Crystal record: TaNb2C3 (C2/c)

This crystal was derived from TaNb2N3 (Immm; itself made from NbN by substitution) by replacing N by C, then rearranging the Nb and Ta atoms into a pattern of space group C2/c.

Method
VASP relaxed the cell in PBE, with PBE PAW potentials (C, Nb_sv, Ta_pv), a 520 eV cutoff, Gaussian smearing of 0.1 eV. A copy was also relaxed with the machine-learned potential PET-OMat-S.

Computing times, on virtual CPUs of a shared server
Method | k-points | One run
PBE (VASP) | 7×6×7 | 2.4 min on 4 CPUs
PET-OMat-S | n/a | under 1 s on 1 CPU
One run is the wall time to compute the 12-atom cell from scratch, at fixed geometry with those k-points, plus any analysis of its bands, orbitals and charges, which differs between methods.

The density of states is a broadened average over interpolated bands, and can be 20% or more from the value at the Fermi level itself. The formation energy's elemental references include diamond-cubic C. The k-mesh alone can make changes of about 3% in the density of states, so its trend here is hardly resolved.

Structure
{"space_group": "C2/c (No. 15)", "abc_angstrom": [5.487, 9.508, 5.489], "angles": [90, 109.44, 90], "sites": [["C", "4d", 0.25, 0.75, 0], ["C", "8f", 0.2474, 0.4177, 0.0003], ["Nb", "4e", 0, 0.2491, 0.75], ["Nb", "4e", 0, 0.0839, 0.25], ["Ta", "4e", 0, 0.4159, 0.25]]}

Properties
Property | Method and value
Formation energy (eV/atom) | PBE gives −0.632, PET-OMat-S gives −0.564
Volume per atom (Å³) | PBE gives 11.25, PET-OMat-S gives 11.37
Bulk modulus (GPa) | PET-OMat-S gives 295
Density of states within 0.4 eV of E_F (states/eV per atom) | PBE gives 0.36

It has no band gap in PBE, and the states at the Fermi level are mainly Nb d and Ta d.

Experiment
A sample of this composition has been made, with a cell that fits Fm-3m (Demirskyi et al., 2022).

Stability
At 0 K, PET-OMat-S finds no imaginary vibration at the zone centre.